In5SbAs4 (Cm)

This crystal was modelled from In5PAs4 (Cm; itself made from InAs by substitution) by replacing P by Sb.

PBE: plane-wave DFT (VASP), gave the structure
SevenNet-l3i5: machine-learned potential, relaxed for itself

Computing times, on virtual CPUs of a shared server
Method | k-points | One run
PBE (VASP) | 7×7×7 | 3.7 min on 8 CPUs
LAK (VASP) | 7×7×7 | 11 min on 16 CPUs
SevenNet-l3i5 | n/a | under 1 s on 1 CPU
One run is the wall time to compute the 10-atom cell from scratch, at fixed geometry with those k-points, plus any analysis of its bands, orbitals and charges, which differs between methods.

{"space_group": "Cm (No. 8)", "abc_angstrom": [14.716, 4.442, 10.871], "angles": [90, 119.55, 90], "sites": [["Sb", "2a", 0.599, 0, 0.3991], ["As", "2a", 0.9978, 0, 0.992], ["As", "2a", 0.2033, 0, 0.8085], ["As", "2a", 0.797, 0, 0.1971], ["As", "2a", 0.4029, 0, 0.6031], ["In", "2a", 0.5972, 0, 0.1358], ["In", "2a", 0.209, 0, 0.5662], ["In", "2a", 0.8022, 0, 0.953], ["In", "2a", 0.3897, 0, 0.3477], ["In", "2a", 0.002, 0, 0.7475]]}

At 0 K, SevenNet-l3i5 finds no imaginary vibration in a supercell of 80 atoms.

Formation energy (eV/atom): PBE gives −0.209, SevenNet-l3i5 gives −0.205
Volume per atom (Å³): PBE gives 30.91, SevenNet-l3i5 gives 30.93
Bulk modulus (GPa): SevenNet-l3i5 gives 45

It has no band gap in PBE.

The measured band gap is 0.22 eV at 5 K (Jiang et al., 2023; on samples of about this composition whose sites are disordered), while PBE gives 0.00 eV.